Relaxed structures: RuCo2AgAl4

In RuCo2AgAl4, one Co atom in 8 was replaced by Ni or Au. All runs used one cell of 32 atoms, in which the atoms and the lattice relaxed.

RuCo2AgAl4 (R-3m), spin-polarized, relaxed in PBEsol (VASP):
{"group": "R-3m", "cell": {"a": 4.172, "c": 20.535}, "sites": [["Ag", "3b", 0, 0, 0.5], ["Al", "6c", 0, 0, 0.1205], ["Al", "6c", 0, 0, 0.3708], ["Co", "6c", 0, 0, 0.2493], ["Ru", "3a", 0, 0, 0]]}

Ni substituting for Co in RuCo2AgAl4 (R-3m), 1 in 8, spin-polarized, relaxed in PBEsol (VASP):
{"group": "R3m", "cell": {"a": 8.342, "c": 20.582}, "sites": [["Ag", "3a", 0, 0, 0.9994], ["Ag", "9b", 0.1674, 0.3348, 0.3341], ["Al", "3a", 0, 0, 0.1273], ["Al", "3a", 0, 0, 0.3798], ["Al", "3a", 0, 0, 0.6207], ["Al", "3a", 0, 0, 0.8708], ["Al", "9b", 0.0007, 0.5004, 0.3798], ["Al", "9b", 0.1668, 0.3335, 0.9542], ["Al", "9b", 0.167, 0.334, 0.4627], ["Al", "9b", 0.1677, 0.3354, 0.2043], ["Co", "3a", 0, 0, 0.7504], ["Co", "9b", 0.1669, 0.3338, 0.5837], ["Co", "9b", 0.167, 0.3339, 0.0825], ["Ni", "3a", 0, 0, 0.2466], ["Ru", "3a", 0, 0, 0.5], ["Ru", "9b", 0.1671, 0.3343, 0.8337]]}

Au substituting for Co in RuCo2AgAl4 (R-3m), 1 in 8, spin-polarized, relaxed in PBEsol (VASP):
{"group": "R3m", "cell": {"a": 8.389, "c": 20.732}, "sites": [["Ag", "3a", 0, 0, 0], ["Ag", "9b", 0.0046, 0.5023, 0.9988], ["Al", "3a", 0, 0, 0.1294], ["Al", "3a", 0, 0, 0.3798], ["Al", "3a", 0, 0, 0.6184], ["Al", "3a", 0, 0, 0.8769], ["Al", "9b", 0.0023, 0.5012, 0.8709], ["Al", "9b", 0.0112, 0.5056, 0.1305], ["Al", "9b", 0.1675, 0.335, 0.953], ["Al", "9b", 0.172, 0.344, 0.7111], ["Au", "3a", 0, 0, 0.7522], ["Co", "3a", 0, 0, 0.2483], ["Co", "9b", 0.0008, 0.5004, 0.2506], ["Co", "9b", 0.1668, 0.3337, 0.0838], ["Ru", "3a", 0, 0, 0.5007], ["Ru", "9b", 0.0012, 0.5006, 0.4994]]}
